Relaxed structures: GaP

Biaxial strain was applied to GaP in the (0001) plane. Positive strain is tensile. The atoms and the rest of the lattice relaxed, so that the only stress is the imposed one.

GaP (P63mc), -1.5% biaxial strain in the (0001) plane, relaxed in r2SCAN (our DFT code):
{"group": "P6_3mc", "cell": {"a": 3.784, "c": 6.371}, "sites": [["Ga", "2b", "1/3", "2/3", 0.0015], ["P", "2b", "1/3", "2/3", 0.3725]]}

GaP (P63mc), -1.5% biaxial strain in the (0001) plane, relaxed in PBEsol (our DFT code):
{"group": "P6_3mc", "cell": {"a": 3.775, "c": 6.356}, "sites": [["Ga", "2b", "1/3", "2/3", 0.0016], ["P", "2b", "1/3", "2/3", 0.3724]]}

GaP (P63mc), -1.5% biaxial strain in the (0001) plane, relaxed in LDA (GPAW):
{"group": "P6_3mc", "cell": {"a": 3.773, "c": 6.358}, "sites": [["Ga", "2b", "1/3", "2/3", 0.0018], ["P", "2b", "1/3", "2/3", 0.3722]]}

GaP (P63mc), -0.75% biaxial strain in the (0001) plane, relaxed in r2SCAN (our DFT code):
{"group": "P6_3mc", "cell": {"a": 3.813, "c": 6.354}, "sites": [["Ga", "2b", "1/3", "2/3", 0.0008], ["P", "2b", "1/3", "2/3", 0.3732]]}

GaP (P63mc), -0.75% biaxial strain in the (0001) plane, relaxed in PBEsol (our DFT code):
{"group": "P6_3mc", "cell": {"a": 3.804, "c": 6.337}, "sites": [["Ga", "2b", "1/3", "2/3", 0.0008], ["P", "2b", "1/3", "2/3", 0.3732]]}

GaP (P63mc), -0.75% biaxial strain in the (0001) plane, relaxed in LDA (GPAW):
{"group": "P6_3mc", "cell": {"a": 3.801, "c": 6.336}, "sites": [["Ga", "2b", "1/3", "2/3", 0.0009], ["P", "2b", "1/3", "2/3", 0.3731]]}

GaP (P63mc), +0.75% biaxial strain in the (0001) plane, relaxed in r2SCAN (our DFT code):
{"group": "P6_3mc", "cell": {"a": 3.871, "c": 6.321}, "sites": [["Ga", "2b", "1/3", "2/3", 0.9994], ["P", "2b", "1/3", "2/3", 0.3745]]}

GaP (P63mc), +0.75% biaxial strain in the (0001) plane, relaxed in PBEsol (our DFT code):
{"group": "P6_3mc", "cell": {"a": 3.862, "c": 6.301}, "sites": [["Ga", "2b", "1/3", "2/3", 0.9993], ["P", "2b", "1/3", "2/3", 0.3747]]}

GaP (P63mc), +0.75% biaxial strain in the (0001) plane, relaxed in LDA (GPAW):
{"group": "P6_3mc", "cell": {"a": 3.859, "c": 6.294}, "sites": [["Ga", "2b", "1/3", "2/3", 0.9993], ["P", "2b", "1/3", "2/3", 0.3747]]}

GaP (P63mc), +1.5% biaxial strain in the (0001) plane, relaxed in r2SCAN (our DFT code):
{"group": "P6_3mc", "cell": {"a": 3.9, "c": 6.306}, "sites": [["Ga", "2b", "1/3", "2/3", 0.9988], ["P", "2b", "1/3", "2/3", 0.3752]]}

GaP (P63mc), +1.5% biaxial strain in the (0001) plane, relaxed in PBEsol (our DFT code):
{"group": "P6_3mc", "cell": {"a": 3.89, "c": 6.284}, "sites": [["Ga", "2b", "1/3", "2/3", 0.9986], ["P", "2b", "1/3", "2/3", 0.3754]]}

GaP (P63mc), +1.5% biaxial strain in the (0001) plane, relaxed in LDA (GPAW):
{"group": "P6_3mc", "cell": {"a": 3.888, "c": 6.275}, "sites": [["Ga", "2b", "1/3", "2/3", 0.9985], ["P", "2b", "1/3", "2/3", 0.3755]]}

GaP (P63mc), +1.5% biaxial strain in the (0001) plane, relaxed in r2SCAN+D3(BJ)-ATM (our DFT code):
{"group": "P6_3mc", "cell": {"a": 3.886, "c": 6.284}, "sites": [["Ga", "2b", "1/3", "2/3", 0.9988], ["P", "2b", "1/3", "2/3", 0.3752]]}

GaP (P63mc), +1.5% biaxial strain in the (0001) plane, other dimensions held, relaxed in r2SCAN (our DFT code):
{"group": "P6_3mc", "cell": {"a": 3.9, "c": 6.337}, "sites": [["Ga", "2b", "1/3", "2/3", 0.9991], ["P", "2b", "1/3", "2/3", 0.3749]]}

GaP (P63mc), +1.5% biaxial strain in the (0001) plane, other dimensions held, relaxed in PBEsol (our DFT code):
{"group": "P6_3mc", "cell": {"a": 3.89, "c": 6.319}, "sites": [["Ga", "2b", "1/3", "2/3", 0.999], ["P", "2b", "1/3", "2/3", 0.375]]}

GaP (P63mc), +1.5% biaxial strain in the (0001) plane, other dimensions held, relaxed in LDA (GPAW):
{"group": "P6_3mc", "cell": {"a": 3.888, "c": 6.315}, "sites": [["Ga", "2b", "1/3", "2/3", 0.999], ["P", "2b", "1/3", "2/3", 0.375]]}
